Relaxed structures: Pt2AuCu

In Pt2AuCu, every Au atom was replaced by Ag or Cd. Each began in the structure of Pt2AuCu, and the atoms and the lattice relaxed within its symmetry.

Pt2AuCu (P4mm), relaxed in PBEsol (our DFT code):
{"group": "P4mm", "cell": {"a": 2.764, "c": 7.644}, "sites": [["Au", "1b", 0.5, 0.5, 0.7255], ["Cu", "1a", 0, 0, 0.4858], ["Pt", "1a", 0, 0, 0.999], ["Pt", "1b", 0.5, 0.5, 0.2584]]}

Pt2AuCu (P4mm), relaxed in LDA (VASP):
{"group": "P4mm", "cell": {"a": 2.751, "c": 7.578}, "sites": [["Au", "1b", 0.5, 0.5, 0.7245], ["Cu", "1a", 0, 0, 0.4862], ["Pt", "1a", 0, 0, 0.9987], ["Pt", "1b", 0.5, 0.5, 0.2594]]}

Pt2AuCu (P4mm), relaxed in r2SCAN-L (VASP):
{"group": "P4mm", "cell": {"a": 2.808, "c": 7.748}, "sites": [["Au", "1b", 0.5, 0.5, 0.7249], ["Cu", "1a", 0, 0, 0.4847], ["Pt", "1a", 0, 0, 0.9994], ["Pt", "1b", 0.5, 0.5, 0.2597]]}

Pt2AuCu (P4mm), relaxed in r2SCAN+rVV10 (VASP):
{"group": "P4mm", "cell": {"a": 2.776, "c": 7.673}, "sites": [["Au", "1b", 0.5, 0.5, 0.7247], ["Cu", "1a", 0, 0, 0.4856], ["Pt", "1a", 0, 0, 0.999], ["Pt", "1b", 0.5, 0.5, 0.2594]]}

Pt2AuCu (P4mm), relaxed in rev-vdW-DF2 (CP2K):
{"group": "P4mm", "cell": {"a": 2.795, "c": 7.745}, "sites": [["Au", "1b", 0.5, 0.5, 0.7263], ["Cu", "1a", 0, 0, 0.4862], ["Pt", "1a", 0, 0, 0.9987], ["Pt", "1b", 0.5, 0.5, 0.2574]]}

Pt2AgCu (P4mm), relaxed in PBEsol (our DFT code):
{"group": "P4mm", "cell": {"a": 2.753, "c": 7.633}, "sites": [["Ag", "1b", 0.5, 0.5, 0.7268], ["Cu", "1a", 0, 0, 0.4853], ["Pt", "1a", 0, 0, 0.9978], ["Pt", "1b", 0.5, 0.5, 0.2587]]}

Pt2AgCu (P4mm), relaxed in r2SCAN-L (VASP):
{"group": "P4mm", "cell": {"a": 2.796, "c": 7.753}, "sites": [["Ag", "1b", 0.5, 0.5, 0.7267], ["Cu", "1a", 0, 0, 0.484], ["Pt", "1a", 0, 0, 0.9979], ["Pt", "1b", 0.5, 0.5, 0.2601]]}

Pt2AgCu (P4mm), relaxed in r2SCAN+rVV10 (VASP):
{"group": "P4mm", "cell": {"a": 2.766, "c": 7.661}, "sites": [["Ag", "1b", 0.5, 0.5, 0.726], ["Cu", "1a", 0, 0, 0.485], ["Pt", "1a", 0, 0, 0.9977], ["Pt", "1b", 0.5, 0.5, 0.26]]}

Pt2AgCu (P4mm), relaxed in rev-vdW-DF2 (CP2K):
{"group": "P4mm", "cell": {"a": 2.786, "c": 7.758}, "sites": [["Ag", "1b", 0.5, 0.5, 0.7278], ["Cu", "1a", 0, 0, 0.4848], ["Pt", "1a", 0, 0, 0.9984], ["Pt", "1b", 0.5, 0.5, 0.2577]]}

Pt2CdCu (P4mm), relaxed in PBEsol (our DFT code) (doubtful: two programs disagree under PBEsol):
{"group": "P4mm", "cell": {"a": 2.813, "c": 7.56}, "sites": [["Cd", "1b", 0.5, 0.5, 0.7315], ["Cu", "1a", 0, 0, 0.4803], ["Pt", "1a", 0, 0, 0.9984], ["Pt", "1b", 0.5, 0.5, 0.2586]]}

Pt2CdCu (P4mm), relaxed in LDA (VASP):
{"group": "P4mm", "cell": {"a": 2.8, "c": 7.49}, "sites": [["Cd", "1b", 0.5, 0.5, 0.7299], ["Cu", "1a", 0, 0, 0.4808], ["Pt", "1a", 0, 0, 0.9983], ["Pt", "1b", 0.5, 0.5, 0.2598]]}

Pt2CdCu (P4mm), relaxed in r2SCAN-L (VASP):
{"group": "P4mm", "cell": {"a": 2.872, "c": 7.607}, "sites": [["Cd", "1b", 0.5, 0.5, 0.7317], ["Cu", "1a", 0, 0, 0.4786], ["Pt", "1a", 0, 0, 0.9983], ["Pt", "1b", 0.5, 0.5, 0.2601]]}

Pt2CdCu (P4mm), relaxed in r2SCAN+rVV10 (VASP):
{"group": "P4mm", "cell": {"a": 2.829, "c": 7.582}, "sites": [["Cd", "1b", 0.5, 0.5, 0.731], ["Cu", "1a", 0, 0, 0.4797], ["Pt", "1a", 0, 0, 0.9983], ["Pt", "1b", 0.5, 0.5, 0.2597]]}

Pt2CdCu (P4mm), relaxed in rev-vdW-DF2 (CP2K):
{"group": "P4mm", "cell": {"a": 2.85, "c": 7.679}, "sites": [["Cd", "1b", 0.5, 0.5, 0.7321], ["Cu", "1a", 0, 0, 0.4797], ["Pt", "1a", 0, 0, 0.9991], ["Pt", "1b", 0.5, 0.5, 0.2577]]}

Pt2CdCu (P4mm), held on the lattice of Pt2AuCu, relaxed in r2SCAN (our DFT code):
{"group": "P4mm", "cell": {"a": 2.781, "c": 7.693}, "sites": [["Cd", "1b", 0.5, 0.5, 0.7315], ["Cu", "1a", 0, 0, 0.4808], ["Pt", "1a", 0, 0, 0.9977], ["Pt", "1b", 0.5, 0.5, 0.2587]]}

Pt2CdCu (P4mm), held on the lattice of Pt2AuCu, relaxed in PBEsol (our DFT code):
{"group": "P4mm", "cell": {"a": 2.764, "c": 7.644}, "sites": [["Cd", "1b", 0.5, 0.5, 0.7311], ["Cu", "1a", 0, 0, 0.4816], ["Pt", "1a", 0, 0, 0.998], ["Pt", "1b", 0.5, 0.5, 0.258]]}

Pt2CdCu (P4mm), held on the lattice of Pt2AuCu, relaxed in r2SCAN-L (VASP):
{"group": "P4mm", "cell": {"a": 2.808, "c": 7.749}, "sites": [["Cd", "1b", 0.5, 0.5, 0.7315], ["Cu", "1a", 0, 0, 0.4804], ["Pt", "1a", 0, 0, 0.998], ["Pt", "1b", 0.5, 0.5, 0.2589]]}

Pt2CdCu (P4mm), held on the lattice of Pt2AuCu, relaxed in r2SCAN+rVV10 (VASP):
{"group": "P4mm", "cell": {"a": 2.776, "c": 7.673}, "sites": [["Cd", "1b", 0.5, 0.5, 0.7307], ["Cu", "1a", 0, 0, 0.481], ["Pt", "1a", 0, 0, 0.998], ["Pt", "1b", 0.5, 0.5, 0.259]]}

Pt2CdCu (P4mm), held on the lattice of Pt2AuCu, relaxed in rev-vdW-DF2 (CP2K):
{"group": "P4mm", "cell": {"a": 2.795, "c": 7.747}, "sites": [["Cd", "1b", 0.5, 0.5, 0.7315], ["Cu", "1a", 0, 0, 0.4813], ["Pt", "1a", 0, 0, 0.9986], ["Pt", "1b", 0.5, 0.5, 0.2573]]}
